Relaxed structures: La2PtGa

In La2PtGa, every Pt atom was replaced by Ni, Rh or Pd. Each began in the structure of La2PtGa, and the atoms and the lattice relaxed within its symmetry.

La2PtGa (Amm2), relaxed in r2SCAN (our DFT code):
{"group": "Amm2", "cell": {"a": 4.387, "b": 4.267, "c": 11.328}, "sites": [["Ga", "2b", 0.5, 0, 0.5722], ["La", "2a", 0, 0, 0.0008], ["La", "2b", 0.5, 0, 0.2788], ["Pt", "2a", 0, 0, 0.7207]]}

La2PtGa (Amm2), relaxed in OFR2 (VASP):
{"group": "Amm2", "cell": {"a": 4.327, "b": 4.24, "c": 11.16}, "sites": [["Ga", "2b", 0.5, 0, 0.5714], ["La", "2a", 0, 0, 0.0001], ["La", "2b", 0.5, 0, 0.2792], ["Pt", "2a", 0, 0, 0.7218]]}

La2NiGa (Amm2), relaxed in r2SCAN (our DFT code):
{"group": "Amm2", "cell": {"a": 4.323, "b": 4.733, "c": 9.807}, "sites": [["Ga", "2b", 0.5, 0, 0.4041], ["La", "2a", 0, 0, 0.0163], ["La", "2b", 0.5, 0, 0.7118], ["Ni", "2a", 0, 0, 0.2953]]}

La2NiGa (Amm2), relaxed in OFR2 (VASP):
{"group": "Amm2", "cell": {"a": 4.26, "b": 4.633, "c": 9.818}, "sites": [["Ga", "2b", 0.5, 0, 0.4078], ["La", "2a", 0, 0, 0.0145], ["La", "2b", 0.5, 0, 0.7124], ["Ni", "2a", 0, 0, 0.2928]]}

La2RhGa (Amm2), relaxed in OFR2 (VASP):
{"group": "Amm2", "cell": {"a": 4.001, "b": 4.514, "c": 10.945}, "sites": [["Ga", "2b", 0.5, 0, 0.4234], ["La", "2a", 0, 0, 0.0104], ["La", "2b", 0.5, 0, 0.724], ["Rh", "2a", 0, 0, 0.2696]]}

La2PdGa (Amm2), relaxed in r2SCAN (our DFT code):
{"group": "Amm2", "cell": {"a": 4.483, "b": 4.522, "c": 10.569}, "sites": [["Ga", "2b", 0.5, 0, 0.4237], ["La", "2a", 0, 0, 0.001], ["La", "2b", 0.5, 0, 0.7162], ["Pd", "2a", 0, 0, 0.2866]]}

La2PdGa (Amm2), relaxed in OFR2 (VASP) (doubtful: it relaxed to a cell whose proportions differ from the given one's by over 8%):
{"group": "Amm2", "cell": {"a": 4.386, "b": 4.275, "c": 11.009}, "sites": [["Ga", "2b", 0.5, 0, 0.5708], ["La", "2a", 0, 0, 0.0022], ["La", "2b", 0.5, 0, 0.2817], ["Pd", "2a", 0, 0, 0.7177]]}

La2NiGa (Amm2), held on the lattice of La2PtGa, relaxed in PBEsol (our DFT code):
{"group": "Amm2", "cell": {"a": 4.314, "b": 4.257, "c": 11.036}, "sites": [["Ga", "2b", 0.5, 0, 0.582], ["La", "2a", 0, 0, 0.0036], ["La", "2b", 0.5, 0, 0.2847], ["Ni", "2a", 0, 0, 0.7022]]}

La2NiGa (Amm2), held on the lattice of La2PtGa, relaxed in r2SCAN (our DFT code):
{"group": "Amm2", "cell": {"a": 4.386, "b": 4.268, "c": 11.329}, "sites": [["Ga", "2b", 0.5, 0, 0.5813], ["La", "2a", 0, 0, 0.0103], ["La", "2b", 0.5, 0, 0.2819], ["Ni", "2a", 0, 0, 0.699]]}

La2NiGa (Amm2), held on the lattice of La2PtGa, relaxed in OFR2 (VASP):
{"group": "Amm2", "cell": {"a": 4.329, "b": 4.24, "c": 11.159}, "sites": [["Ga", "2b", 0.5, 0, 0.5803], ["La", "2a", 0, 0, 0.0075], ["La", "2b", 0.5, 0, 0.2821], ["Ni", "2a", 0, 0, 0.7025]]}
